GeSSe (Imma)

This crystal was modelled from SnSSe (Imma; itself made from SnS2 by substitution) by replacing Sn by Ge.

How was it computed?
VASP relaxed the cell in PBE, with PBE PAW potentials (S, Ge_d, Se), a 500 eV cutoff, Gaussian smearing of 0.1 eV. That geometry also served for r2SCAN+rVV10 (VASP). A copy was also relaxed with the machine-learned potential PET-OMat-S.

Computing times, on virtual CPUs of a shared server
Method | k-points | One run
PBE (VASP) | 6×6×6 | 2.9 min on 6 CPUs
r2SCAN+rVV10 (VASP) | 6×6×6 | 9 min on 2 CPUs
HSE06 (VASP) | 3×3×3 | 3.6 min on 6 CPUs
PET-OMat-S | n/a | under 1 s on 1 CPU
One run is the wall time to compute the 12-atom cell from scratch, at fixed geometry with those k-points, plus any analysis of its bands, orbitals and charges, which differs between methods.

The density of states is a broadened average over interpolated bands, and can be 20% or more from the value at the Fermi level itself. The formation energy's elemental references include the S8 molecule.

Where are the atoms?
Orthorhombic, Imma (No. 74), with a = 7.002 Å, b = 7.387 Å, c = 10.157 Å
S 8h (0, 0.019, 0.7427)
Se 8i (0.241, 1/4, 0.0046)
Ge 4b (0, 0, 1/2), 4d (1/4, 1/4, 3/4)

What is known of its stability?
At 0 K, PET-OMat-S finds no imaginary vibration at the zone centre.

What does the calculation predict?
Property | Method and value
Formation energy (eV/atom) | PBE gives −0.128, PET-OMat-S gives −0.145
Volume per atom (Å³) | PBE gives 21.89, PET-OMat-S gives 21.76
Bulk modulus (GPa) | PET-OMat-S gives 44
Density of states within 0.4 eV of E_F (states/eV per atom) | PBE gives 0.24, r2SCAN+rVV10 gives 0.18

It has no band gap in PBE, and the states at the Fermi level are mainly Se p and S p.